Relaxed structures: BiSbSe2Te

A second layer was laid on a sheet of BiSbSe2Te, in different stackings. The atoms and the in-plane lattice relaxed, and the threefold axis kept the layers from sliding.

A sheet of BiSbSe2Te, relaxed in r2SCAN+D3(BJ) (our DFT code):
5
Lattice="4.156 0 0 -2.078 3.5992 0 0 0 20.304" pbc="T T F"
Se 0 2.399 6.546
Sb 2.078 1.2 8.01
Te 0 0 10.049
Bi 0 2.399 12.214
Se 2.078 1.2 13.762

A sheet of BiSbSe2Te, relaxed in rVV10 (our DFT code):
5
Lattice="4.2362 0 0 -2.1181 3.6686 0 0 0 20.304" pbc="T T F"
Se 0 2.446 6.473
Sb 2.118 1.223 7.964
Te 0 0 10.056
Bi 0 2.446 12.257
Se 2.118 1.223 13.831

A sheet of BiSbSe2Te, relaxed in PBEsol+D3(BJ) (GPAW):
5
Lattice="4.0681 0 0 -2.0341 3.5231 0 0 0 20.304" pbc="T T F"
Se 0 2.349 6.55
Sb 2.034 1.174 8.037
Te 0 0 10.044
Bi 0 2.349 12.184
Se 2.034 1.174 13.766

A sheet of BiSbSe2Te, two layers, parallel, Se over Bi, relaxed in r2SCAN+D3(BJ) (our DFT code):
10
Lattice="4.1591 0 0 -2.0796 3.6019 0 0 0 30.3731" pbc="T T F"
Se 2.08 1.201 6.498
Sb 0 0 7.959
Te 0 2.401 9.997
Bi 2.08 1.201 12.156
Se 0 0 13.702
Se 2.08 1.201 16.666
Sb 0 0 18.127
Te 0 2.401 20.159
Bi 2.08 1.201 22.323
Se 0 0 23.868

A sheet of BiSbSe2Te, two layers, parallel, Se over Bi, relaxed in rVV10 (our DFT code):
10
Lattice="4.2448 0 0 -2.1224 3.6761 0 0 0 30.3731" pbc="T T F"
Se 2.122 1.225 6.425
Sb 0 0 7.909
Te 0 2.451 10
Bi 2.122 1.225 12.189
Se 0 0 13.767
Se 2.122 1.225 16.595
Sb 0 0 18.091
Te 0 2.451 20.17
Bi 2.122 1.225 22.37
Se 0 0 23.937

A sheet of BiSbSe2Te, two layers, parallel, Se over Bi, relaxed in PBEsol+D3(BJ) (GPAW):
10
Lattice="4.0725 0 0 -2.0363 3.5269 0 0 0 30.3731" pbc="T T F"
Se 2.036 1.176 6.713
Sb 0 0 8.195
Te 0 2.351 10.202
Bi 2.036 1.176 12.326
Se 0 0 13.912
Se 2.036 1.176 16.465
Sb 0 0 17.954
Te 0 2.351 19.943
Bi 2.036 1.176 22.083
Se 0 0 23.661

A sheet of BiSbSe2Te, two layers, parallel, Se over Bi, relaxed in LDA (CP2K):
10
Lattice="4.1235 0 0 -2.0617 3.5711 0 0 0 30.3731" pbc="T T F"
Se 2.062 1.19 6.65
Sb 0 0 8.116
Te 0 2.381 10.132
Bi 2.062 1.19 12.258
Se 0 0 13.825
Se 2.062 1.19 16.537
Sb 0 0 18.024
Te 0 2.381 20.031
Bi 2.062 1.19 22.166
Se 0 0 23.715

A sheet of BiSbSe2Te, two layers, parallel, Se over Se, relaxed in r2SCAN+D3(BJ) (our DFT code):
10
Lattice="4.1532 0 0 -2.0766 3.5967 0 0 0 31.0731" pbc="T T F"
Se 2.077 1.199 6.483
Sb 0 0 7.947
Te 0 2.398 9.987
Bi 2.077 1.199 12.149
Se 0 0 13.701
Se 0 0 17.366
Sb 0 2.398 18.833
Te 2.077 1.199 20.87
Bi 0 0 23.036
Se 0 2.398 24.584

A sheet of BiSbSe2Te, two layers, parallel, Se over Se, relaxed in rVV10 (our DFT code):
10
Lattice="4.2347 0 0 -2.1174 3.6674 0 0 0 31.0731" pbc="T T F"
Se 2.117 1.222 6.424
Sb 0 0 7.914
Te 0 2.445 10.007
Bi 2.117 1.222 12.204
Se 0 0 13.79
Se 0 0 17.272
Sb 0 2.445 18.775
Te 2.117 1.222 20.863
Bi 0 0 23.066
Se 0 2.445 24.64

A sheet of BiSbSe2Te, two layers, parallel, Se over Se, relaxed in PBEsol+D3(BJ) (GPAW):
10
Lattice="4.0628 0 0 -2.0314 3.5185 0 0 0 31.0731" pbc="T T F"
Se 2.031 1.173 6.686
Sb 0 0 8.174
Te 0 2.346 10.184
Bi 2.031 1.173 12.318
Se 0 0 13.911
Se 0 0 17.164
Sb 0 2.346 18.66
Te 2.031 1.173 20.663
Bi 0 0 22.806
Se 0 2.346 24.389

A sheet of BiSbSe2Te, two layers, parallel, Se over Se, relaxed in LDA (CP2K):
10
Lattice="4.1156 0 0 -2.0578 3.5642 0 0 0 31.0731" pbc="T T F"
Se 2.058 1.188 6.639
Sb 0 0 8.11
Te 0 2.376 10.129
Bi 2.058 1.188 12.261
Se 0 0 13.832
Se 0 0 17.231
Sb 0 2.376 18.719
Te 2.058 1.188 20.735
Bi 0 0 22.872
Se 0 2.376 24.426

A sheet of BiSbSe2Te, two layers, parallel, Se over Te, relaxed in r2SCAN+D3(BJ) (our DFT code):
10
Lattice="4.1643 0 0 -2.0822 3.6064 0 0 0 30.3731" pbc="T T F"
Se 2.082 1.202 6.635
Sb 0 0 8.09
Te 0 2.404 10.127
Bi 2.082 1.202 12.282
Se 0 0 13.83
Se 0 2.404 16.537
Sb 2.082 1.202 18
Te 0 0 20.029
Bi 0 2.404 22.192
Se 2.082 1.202 23.733

A sheet of BiSbSe2Te, two layers, parallel, Se over Te, relaxed in rVV10 (our DFT code):
10
Lattice="4.255 0 0 -2.1275 3.685 0 0 0 30.3731" pbc="T T F"
Se 2.128 1.228 6.605
Sb 0 0 8.081
Te 0 2.457 10.171
Bi 2.128 1.228 12.355
Se 0 0 13.937
Se 0 2.457 16.423
Sb 2.128 1.228 17.923
Te 0 0 20
Bi 0 2.457 22.2
Se 2.128 1.228 23.759

A sheet of BiSbSe2Te, two layers, parallel, Se over Te, relaxed in PBEsol+D3(BJ) (GPAW):
10
Lattice="4.0839 0 0 -2.0419 3.5367 0 0 0 30.3731" pbc="T T F"
Se 2.042 1.179 6.901
Sb 0 0 8.373
Te 0 2.358 10.38
Bi 2.042 1.179 12.499
Se 0 0 14.092
Se 0 2.358 16.283
Sb 2.042 1.179 17.779
Te 0 0 19.767
Bi 0 2.358 21.907
Se 2.042 1.179 23.475

A sheet of BiSbSe2Te, two layers, parallel, Se over Te, relaxed in LDA (CP2K):
10
Lattice="4.1354 0 0 -2.0677 3.5814 0 0 0 30.3731" pbc="T T F"
Se 2.068 1.194 6.881
Sb 0 0 8.336
Te 0 2.388 10.354
Bi 2.068 1.194 12.476
Se 0 0 14.052
Se 0 2.388 16.309
Sb 2.068 1.194 17.804
Te 0 0 19.81
Bi 0 2.388 21.946
Se 2.068 1.194 23.485

A sheet of BiSbSe2Te, two layers, turned 180°, Se over Se, relaxed in r2SCAN+D3(BJ) (our DFT code):
10
Lattice="4.1537 0 0 -2.0769 3.5972 0 0 0 31.0731" pbc="T T F"
Se 2.077 1.199 6.469
Sb 0 0 7.932
Te 0 2.398 9.972
Bi 2.077 1.199 12.134
Se 0 0 13.684
Se 0 0 17.383
Sb 2.077 1.199 18.849
Te 0 2.398 20.884
Bi 0 0 23.05
Se 2.077 1.199 24.598

A sheet of BiSbSe2Te, two layers, turned 180°, Se over Se, relaxed in rVV10 (our DFT code):
10
Lattice="4.2357 0 0 -2.1178 3.6682 0 0 0 31.0731" pbc="T T F"
Se 2.118 1.223 6.409
Sb 0 0 7.898
Te 0 2.445 9.991
Bi 2.118 1.223 12.186
Se 0 0 13.771
Se 0 0 17.291
Sb 2.118 1.223 18.793
Te 0 2.445 20.879
Bi 0 0 23.082
Se 2.118 1.223 24.654

A sheet of BiSbSe2Te, two layers, turned 180°, Se over Se, relaxed in PBEsol+D3(BJ) (GPAW):
10
Lattice="4.0648 0 0 -2.0324 3.5202 0 0 0 31.0731" pbc="T T F"
Se 2.032 1.173 6.67
Sb 0 0 8.156
Te 0 2.347 10.165
Bi 2.032 1.173 12.296
Se 0 0 13.887
Se 0 0 17.189
Sb 2.032 1.173 18.683
Te 0 2.347 20.682
Bi 0 0 22.824
Se 2.032 1.173 24.405

A sheet of BiSbSe2Te, two layers, turned 180°, Se over Se, relaxed in LDA (CP2K):
10
Lattice="4.1167 0 0 -2.0583 3.5651 0 0 0 31.0731" pbc="T T F"
Se 2.058 1.188 6.618
Sb 0 0 8.089
Te 0 2.377 10.106
Bi 2.058 1.188 12.236
Se 0 0 13.805
Se 0 0 17.258
Sb 2.058 1.188 18.744
Te 0 2.377 20.758
Bi 0 0 22.894
Se 2.058 1.188 24.447
